Relaxed structures: Zr2CN

In Zr2CN, every N atom was replaced by B or P. Each began in the structure of Zr2CN, and the atoms and the lattice relaxed within its symmetry.

Zr2CN (P-3m1), relaxed in PBEsol (our DFT code):
{"group": "P-3m1", "cell": {"a": 3.209, "c": 5.507}, "sites": [["C", "1a", 0, 0, 0], ["N", "1b", 0, 0, 0.5], ["Zr", "2d", "1/3", "2/3", 0.2473]]}

Zr2CN (P-3m1), relaxed in LDA (CP2K):
{"group": "P-3m1", "cell": {"a": 3.185, "c": 5.473}, "sites": [["C", "1a", 0, 0, 0], ["N", "1b", 0, 0, 0.5], ["Zr", "2d", "1/3", "2/3", 0.2474]]}

Zr2CB (P-3m1), relaxed in r2SCAN (our DFT code):
{"group": "P-3m1", "cell": {"a": 3.482, "c": 5.275}, "sites": [["B", "1b", 0, 0, 0.5], ["C", "1a", 0, 0, 0], ["Zr", "2d", "1/3", "2/3", 0.2423]]}

Zr2CP (P-3m1), relaxed in r2SCAN (our DFT code):
{"group": "P-3m1", "cell": {"a": 3.444, "c": 6.13}, "sites": [["C", "1a", 0, 0, 0], ["P", "1b", 0, 0, 0.5], ["Zr", "2d", "1/3", "2/3", 0.2107]]}

Zr2CP (P-3m1), relaxed in LDA (CP2K):
{"group": "P-3m1", "cell": {"a": 3.39, "c": 6.013}, "sites": [["C", "1a", 0, 0, 0], ["P", "1b", 0, 0, 0.5], ["Zr", "2d", "1/3", "2/3", 0.2102]]}

Zr2CB (P-3m1), held on the lattice of Zr2CN, relaxed in PBEsol (our DFT code):
{"group": "P-3m1", "cell": {"a": 3.209, "c": 5.507}, "sites": [["B", "1b", 0, 0, 0.5], ["C", "1a", 0, 0, 0], ["Zr", "2d", "1/3", "2/3", 0.2375]]}

Zr2CB (P-3m1), held on the lattice of Zr2CN, relaxed in r2SCAN (our DFT code):
{"group": "P-3m1", "cell": {"a": 3.231, "c": 5.566}, "sites": [["B", "1b", 0, 0, 0.5], ["C", "1a", 0, 0, 0], ["Zr", "2d", "1/3", "2/3", 0.2386]]}
